Crystal record: Cu2Ga2S3Se (R3m)

Cu2Ga2S3Se was modelled from In2Ga2S3Se (R3m; itself made from GaS by substitution) by replacing In by Cu.

How was it computed?
r2SCAN+D3(BJ): meta-GGA DFT (our DFT code), gave the structure
rVV10: plane-wave DFT (our DFT code), relaxed for itself

Computing times, on virtual CPUs of a shared AMD EPYC server
Method | k-points | One run
r2SCAN+D3(BJ) (our DFT code) | 11×11×11 | 2.7 min on 2 CPUs
r2SCAN+D3(BJ) (VASP) | 11×11×11 | not given
rVV10 (our DFT code) | 11×11×11 | 3.2 min on 1 CPU
r2SCAN (our DFT code) | 11×11×11 | 3.7 min on 1 CPU
HSE06+D3(BJ) (our DFT code) | 6×6×6 | 1.8 min on 4 CPUs
HISS (our DFT code) | 6×6×6 | 2 min on 4 CPUs
One run is the wall time to compute the 8-atom cell from scratch, at fixed geometry with those k-points, plus any analysis of its bands, orbitals and charges, which differs between methods.

An atom moved by 1.0 Å as the cell relaxed, so its bonds may not be those that it was built with. A machine-learned potential finds that this structure, once disturbed, distorts and gains at least 52 meV per atom. The formation energy's elemental references include the S8 molecule. The density of states is a broadened average over interpolated bands, and can be 20% or more from the value at the Fermi level itself.

What does the calculation predict?
Method | Formation energy (eV/atom) | Volume per atom (Å³) | Density of states at E_F (states/eV per atom)
r2SCAN+D3(BJ) | −0.391 | 19.62 | 0.54
rVV10 | −0.355 | 20.97 | 0.65

It has no band gap in r2SCAN+D3(BJ), and the states at the Fermi level are mainly S p and Cu d.

Where are the atoms?
data_Cu2Ga2S3Se
_symmetry_space_group_name_H-M 'R3m'
_symmetry_Int_Tables_number 160
_cell_length_a 3.636
_cell_length_b 3.636
_cell_length_c 41.126
_cell_angle_alpha 90
_cell_angle_beta 90
_cell_angle_gamma 120
loop_
_atom_site_label
_atom_site_fract_x
_atom_site_fract_y
_atom_site_fract_z
S1 0 0 0.6262
S2 0 0 0.3649
S3 0 0 0.1065
Ga1 0 0 0.525
Ga2 0 0 0.466
Se1 0 0 0.887
Cu1 0 0 0.9767
Cu2 0 0 0.0476